Trigonal NaICl6 from first principles

This crystal was derived from AgIF6 (R-3) by replacing Ag by Na, then replacing F by Cl.

Method
We optimised the atoms and lattice with plane-wave PBEsol in GPAW, keeping the symmetry. For comparison we relaxed it with the hybrid HSE06 (our DFT code) and the hybrid r2SCAN0+SOC (our DFT code).

Computing times, on virtual CPUs of a shared AMD EPYC server
Method | k-points | One run
PBEsol (GPAW) | 5×5×5 | not given
r2SCAN (our DFT code) | 5×5×5 | 18 s on 1 CPU
r2SCAN-L (VASP) | 5×5×5 | not given
r2SCAN0+SOC (our DFT code) | 3×3×3 | 2.4 min on 4 CPUs
HSE06 (our DFT code) | 3×3×3 | 39 s on 1 CPU
One run is the wall time to compute the 8-atom cell from scratch, at fixed geometry with those k-points, plus any analysis of its bands, orbitals and charges, which differs between methods. Semilocal runs correct the energies, forces and stresses of r2SCAN0+SOC (our DFT code) and HSE06 (our DFT code) for a coarse k-mesh, and a single run's time leaves them out.

The formation energy's elemental references include the I2 molecule. r2SCAN0 is a global hybrid on r2SCAN. r2SCAN0 typically makes a semiconductor's gap 0.7 eV too wide. The HSE06 k-mesh is coarse, which can put its gap about 0.05 eV off.

Structure
The crystal is trigonal (R-3). Its primitive cell in fractional coordinates:
a, b, c = 7.088, 7.088, 7.088 Å; α, β, γ = 54.54°, 54.54°, 54.54°
Cl 0.7185 0.0898 0.454
Cl 0.2815 0.9102 0.546
Cl 0.0898 0.454 0.7185
Cl 0.9102 0.546 0.2815
Cl 0.454 0.7185 0.0898
Cl 0.546 0.2815 0.9102
Na 0 0 0
I 0.5 0.5 0.5

Na has 6 Cl at 2.86 Å; I has 6 Cl at 2.50 Å.

Stability
At 0 K, PBEsol finds no imaginary vibration at the zone centre.

Properties
Band gap (eV): PBEsol gives 2.49, HSE06 gives 3.41, r2SCAN0+SOC gives 3.79
Formation energy (eV/atom): PBEsol gives −0.639, HSE06 gives −0.521
Volume per atom (Å³): PBEsol gives 27.46, HSE06 gives 29.61, r2SCAN0+SOC gives 27.83
Bulk modulus (GPa): PBEsol gives 12, HSE06 gives 8
Harmonic-mean electron mass (m_e): PBEsol gives 2.857, HSE06 gives 2.463
Shear modulus (GPa): PBEsol gives 6, HSE06 gives 5

In PBEsol the gap is nearly direct; the valence edge is mainly Cl p; the conduction edge is mainly I p and Cl p. Local-orbital vdW-DF-C09 in the program SIESTA disagrees on the formation energy, giving −1.038 eV/atom.